Bi2MgSnO6 (P4/mmm)

Bi2MgSnO6 was derived from La2ZnSiO6 (P4/mmm; itself made from LaAlO3 by substitution) by replacing Si by Sn, then replacing Zn by Mg, then replacing La by Bi.

Structure relaxed by PBEsol in the program VASP. Also run on that structure: the hybrid HSE06@PBE (GPAW) and mBJ (VASP). Relaxed separately: the machine-learned potential MACE-MPA-0.

Computing times, on virtual CPUs of a shared server
Method | k-points | One run
PBEsol (VASP) | 8×8×4 | not given
mBJ (VASP) | 8×8×4 | not given
HSE06@PBE (GPAW) | 4×4×2 | 3.1 min on 4 CPUs
MACE-MPA-0 | n/a | under 1 s on 1 CPU
One run is the wall time to compute the 10-atom cell from scratch, at fixed geometry with those k-points, plus any analysis of its bands, orbitals and charges, which differs between methods.

A machine-learned potential finds that this structure, once disturbed, distorts and gains at least 233 meV per atom. Spin-orbit coupling is left out of the properties listed below, though the crystal holds Bi.

{"space_group": "P4/mmm (No. 123)", "abc_angstrom": [3.951, 3.951, 8.025], "angles": [90, 90, 90], "sites": [["O", "2f", 0, 0.5, 0], ["O", "2g", 0, 0, 0.2529], ["O", "2e", 0, 0.5, 0.5], ["Sn", "1a", 0, 0, 0], ["Mg", "1b", 0, 0, 0.5], ["Bi", "2h", 0.5, 0.5, 0.2861]]}

Mg has 6 O at 1.98 Å; Sn has 6 O at 1.98 to 2.03 Å.

Band gap (eV): PBEsol gives 0.35, HSE06@PBE gives 1.83, mBJ gives 1.27
Formation energy (eV/atom): PBEsol gives −1.500, MACE-MPA-0 gives −1.561
Volume per atom (Å³): PBEsol gives 12.53, MACE-MPA-0 gives 12.94

In PBEsol the gap is indirect; the valence edge is mainly O p; the conduction edge is mainly Bi p.

At 0 K, MACE-MPA-0 finds it unstable, with imaginary vibration at the zone centre (down to 228i cm⁻¹).